Relaxed structures: Ge3Si

Films of Ge3Si with (11-20) faces were cut to different thicknesses. Hydrogen caps every broken bond. The in-plane lattice was held at the bulk's, and all atoms relaxed.

The (11-20) surface of Ge3Si (P3m1), 11.8 Å film, hydrogen-capped, relaxed in PBEsol (GPAW):
32
Lattice="6.5264 0 0 0 6.8575 0 0 0 25.4222" pbc="T T F"
H 3.304 1.898 6.474
H 3.228 4.955 6.476
H 6.401 1.819 6.608
H 0.149 5.009 6.573
Si 0.417 1.128 7.836
Ge 2.815 1.136 7.75
Ge 3.688 5.723 7.76
Ge 6.132 5.734 7.85
Ge 3.677 2.282 9.725
Ge 2.824 4.57 9.727
Ge 6.142 2.291 9.772
Si 0.411 4.563 9.776
Si 0.408 1.14 11.728
Ge 2.824 1.143 11.713
Ge 3.675 5.71 11.716
Ge 6.145 5.716 11.732
Ge 3.675 2.281 13.706
Ge 6.145 2.287 13.691
Si 0.408 4.569 13.694
Ge 2.824 4.572 13.709
Si 0.411 1.135 15.646
Ge 6.142 5.72 15.65
Ge 2.824 1.141 15.695
Ge 3.677 5.711 15.698
Ge 6.132 2.305 17.572
Si 0.417 4.557 17.587
Ge 3.688 2.294 17.663
Ge 2.815 4.564 17.672
H 0.149 1.581 18.849
H 6.401 5.248 18.814
H 3.228 1.526 18.946
H 3.304 5.326 18.948
